Crystal record: Sr2ScTiO6 (Fm-3m)

Sr2ScTiO6 was modelled from Ba2ScTiO6 (Fm-3m) by replacing Ba by Sr.

The geometry is from r2SCAN (our DFT code, 500 eV cutoff) under symmetry constraints. Values from the hybrid HSE06 (our DFT code) and the machine-learned potential MACE-MPA-0 follow a separate relaxation.

Computing times, on virtual CPUs of a shared AMD EPYC server
Method | k-points | One run
r2SCAN (our DFT code) | 7×7×7 | 29 s on 1 CPU
OFR2 (VASP) | 7×7×7 | not given
r2SCAN (our DFT code, second run) | 7×7×7 | 13 s on 1 CPU
HSE06 (our DFT code) | 7×7×7 | 27 s on 6 CPUs
MACE-MPA-0 | n/a | 1 s on 1 CPU
One run is the wall time to compute the 10-atom cell from scratch, at fixed geometry with those k-points, plus any analysis of its bands, orbitals and charges, which differs between methods.

HSE06 tends to make a metal's bands too wide and its moments too large, so a GGA is often nearer to measurement. The density of states is a broadened average over interpolated bands, and can be 20% or more from the value at the Fermi level itself.

The crystal is cubic (Fm-3m). Its primitive cell in fractional coordinates:
a, b, c = 5.661, 5.661, 5.661 Å; α, β, γ = 60°, 60°, 60°
O 0.7425 0.2575 0.2575
O 0.2575 0.7425 0.7425
O 0.2575 0.7425 0.2575
O 0.7425 0.2575 0.7425
O 0.2575 0.2575 0.7425
O 0.7425 0.7425 0.2575
Sc 0 0 0
Ti 0.5 0.5 0.5
Sr 0.25 0.25 0.25
Sr 0.75 0.75 0.75

Formation energy (eV/atom): r2SCAN gives −3.260, HSE06 gives −3.023, MACE-MPA-0 gives −3.127
Volume per atom (Å³): r2SCAN gives 12.83, HSE06 gives 12.75, MACE-MPA-0 gives 13.15
Bulk modulus (GPa): r2SCAN gives 159, HSE06 gives 160, MACE-MPA-0 gives 147
Density of states within 0.4 eV of E_F (states/eV per atom): r2SCAN gives 0.53, HSE06 gives 0.39
Shear modulus (GPa): r2SCAN gives 91, HSE06 gives 89, MACE-MPA-0 gives 67
Debye temperature from elasticity (K): r2SCAN gives 620, HSE06 gives 615, MACE-MPA-0 gives 537

It has no band gap in r2SCAN, and the states at the Fermi level are mainly O p. It has none in HSE06 either.

At 0 K, PBEsol in our DFT code finds it unstable, with imaginary vibration at the zone centre (down to 87i cm⁻¹).